Cubic Ni2In3Sn from first principles

This crystal was modelled from NiSn2 (Fm-3m) by replacing 75% of the Sn by In in an ordered pattern.

The geometry is from r2SCAN (500 eV cutoff) under symmetry constraints. Values from the hybrid HSE06 and the machine-learned potential SevenNet-l3i5 follow a separate relaxation.

Computing times, on virtual CPUs of a shared AMD EPYC server
Method | k-points | One run
r2SCAN | 5×5×5 | 27 s on 1 CPU
r2SCAN (second run) | 5×5×5 | 11 s on 1 CPU
HSE06 | 5×5×5 | 39 s on 6 CPUs
SevenNet-l3i5 | n/a | under 1 s on 1 CPU
One run is the wall time to compute the 12-atom cell from scratch, at fixed geometry with those k-points, plus any analysis of its bands, orbitals and charges, which differs between methods.

The properties listed below are for a state with no moment on Ni. HSE06 tends to make a metal's bands too wide and its moments too large, so a GGA is often nearer to measurement. The density of states is a broadened average over interpolated bands, and can be 20% or more from the value at the Fermi level itself.

The crystal is cubic (Pn-3m). Its primitive cell in extended XYZ format, in Å:
12
Lattice="0 0 6.168 6.168 0 0 0 6.168 0" pbc="T T T"
Ni 0 0 0
Ni 3.084 3.084 0
Ni 0 3.084 3.084
Ni 3.084 0 3.084
In 1.542 1.542 1.542
In 4.626 4.626 1.542
In 1.542 4.626 4.626
In 4.626 4.626 4.626
In 1.542 1.542 4.626
In 4.626 1.542 1.542
Sn 4.626 1.542 4.626
Sn 1.542 4.626 1.542

Property | r2SCAN | HSE06 | SevenNet-l3i5
Formation energy (eV/atom) | −0.188 | −0.215 | −0.167
Volume per atom (Å³) | 19.55 | 19.53 | 20.14
Bulk modulus (GPa) | 94 | 92 | 78
Density of states within 0.4 eV of E_F (states/eV per atom) | 0.46 | 0.39 | n/a
Shear modulus (GPa) | 44 | 47 | 23
Debye temperature from elasticity (K) | 286 | 293 | 211

It has no band gap in r2SCAN, and the states at the Fermi level are mainly In p and Ni d. It has none in HSE06 either. With 7×7×7 k-points in place of 5×5×5, r2SCAN gives a density of states within 0.4 eV of E_F of 0.39 states/eV per atom.

At 0 K, PBEsol in a DFT program finds no imaginary vibration at the zone centre.